Monoclinic Ag2BiGaSe4 from first principles

This crystal was derived from Ag2BiInSe4 (C2/m) by replacing In by Ga.

r2SCAN: meta-GGA DFT (VASP), gave the structure
PBEsol: plane-wave DFT (VASP), relaxed for itself
PET-OMat-S: machine-learned potential, relaxed for itself

Computing times, on virtual CPUs of a shared Intel Xeon server
Method | k-points | One run
r2SCAN (VASP) | 9×9×5 | not given
r2SCAN (GPAW) | 9×9×5 | 7.4 min on 8 CPUs
PBEsol (VASP) | 9×9×5 | not given
rMS-RPBEl (VASP) | 9×9×5 | not given
PET-OMat-S | n/a | under 1 s on 1 CPU
One run is the wall time to compute the 8-atom cell from scratch, at fixed geometry with those k-points, plus any analysis of its bands, orbitals and charges, which differs between methods.

The density of states is a broadened average over interpolated bands, and can be 20% or more from the value at the Fermi level itself.

{"space_group": "C2/m (No. 12)", "abc_angstrom": [13.336, 3.955, 6.946], "angles": [90, 100.8, 90], "sites": [["Se", "4i", 0.1178, 0, 0.3967], ["Se", "4i", 0.3724, 0, 0.1462], ["Ag", "4i", 0.7404, 0, 0.2518], ["Ga", "2d", 0, 0.5, 0.5], ["Bi", "2a", 0, 0, 0]]}

Method | Formation energy (eV/atom) | Volume per atom (Å³) | Bulk modulus (GPa) | Density of states at E_F (states/eV per atom)
r2SCAN | −0.315 | 22.49 | n/a | 0.13
PBEsol | −0.259 | 21.62 | n/a | 0.21
PET-OMat-S | −0.249 | 22.93 | 59 | n/a

It has no band gap in r2SCAN.

At 0 K, PET-OMat-S finds it unstable, with imaginary vibration in a supercell of 64 atoms (down to 31i cm⁻¹).